Orthorhombic Gd3O4Br from first principles

The starting structure is that of Y3O4Br (Cmcm), with Y replaced by Gd.

VASP relaxed the atoms and the lattice in PBE+U, with PBE PAW potentials (O, Br, Gd), a 520 eV cutoff, Gaussian smearing of 0.05 eV, U = 6 eV on Gd f and 6×6×2 k-points along the computed cell's own vectors. The spins are collinear and spin–orbit coupling is left out, so no moment has an orbital part. An atom's moment is the part within a sphere round it, so the atoms' moments needn't add up to the cell's. In a test, a search of spin orders like the one below ended with antiparallel spins for three in four known antiferromagnets, and with parallel ones for seven in eight ferromagnets.

Computing times, on virtual CPUs of a shared Intel Xeon server
Method | k-points | Work | Runs | Total CPU time
PBE+U (VASP) | 6×6×2 | 1 cell of 16 atoms, relaxed | 5 | 9.3 h
A total includes any relaxation, mostly from another method's geometry, and further runs for band edges, spin states, other properties or references, whose cells and meshes can differ.

The PBE+U formation energy is against the pure elements, each relaxed by the same method. It includes the fitted corrections of Wang et al. (2021) that the Materials Project uses: −0.687 eV for each O and −0.534 eV for each Br. In a test on known compounds, such values lay typically 0.05 eV per atom from measured enthalpies, and over 0.18 in one case of ten. It doesn't show whether the crystal is stable against other compounds.

The crystal is orthorhombic (Cmcm). Its 16-atom cell in JSON:
{"lattice_angstrom": [[2.0744, -6.0111, 0.0], [2.0744, 6.0111, 0.0], [0.0, 0.0, 11.9177]], "species": ["O", "O", "O", "O", "O", "O", "O", "O", "Br", "Br", "Gd", "Gd", "Gd", "Gd", "Gd", "Gd"], "fractional": [[0.1942, 0.8058, 0.25], [0.2693, 0.7307, 0.5899], [0.2693, 0.7307, 0.9101], [0.8058, 0.1942, 0.75], [0.7307, 0.2693, 0.4101], [0.4349, 0.5651, 0.25], [0.5651, 0.4349, 0.75], [0.7307, 0.2693, 0.0899], [0.0, 0.0, 0.0], [0.0, 0.0, 0.5], [0.3163, 0.6837, 0.1028], [0.6837, 0.3163, 0.8972], [0.6837, 0.3163, 0.6028], [0.3163, 0.6837, 0.3972], [0.6195, 0.3805, 0.25], [0.3805, 0.6195, 0.75]]}

Spin moments in μB, in the same order of atoms:
PBE+U: 0.00 0.00 0.00 0.00 0.00 −0.01 0.01 0.00 0.00 0.00 6.84 −6.84 −6.84 6.84 −6.84 6.84

Property | Method and value
Net spin moment of the 16-atom cell | PBE+U gives 0.00 μB
Formation energy | PBE+U gives −3.661 eV/atom
Volume | PBE+U gives 18.58 Å³ per atom

In PBE+U the state given has antiparallel spins that cancel, and a gap at the computed k-points. Its spins started with sizes of 7 μB on Gd. The crystal was first relaxed from a start with parallel spins, and two other patterns of signs were then tried at that geometry. The lower lay 2 meV per atom of Gd below the first state, so it was relaxed in its turn and is the one given. The first had parallel spins, with a net moment of 42.00 μB for this cell. So small a difference leaves the true order open. The relaxation kept the symmetry of the atoms and their starting spins. Any distortions of under 0.02 Å were then averaged out.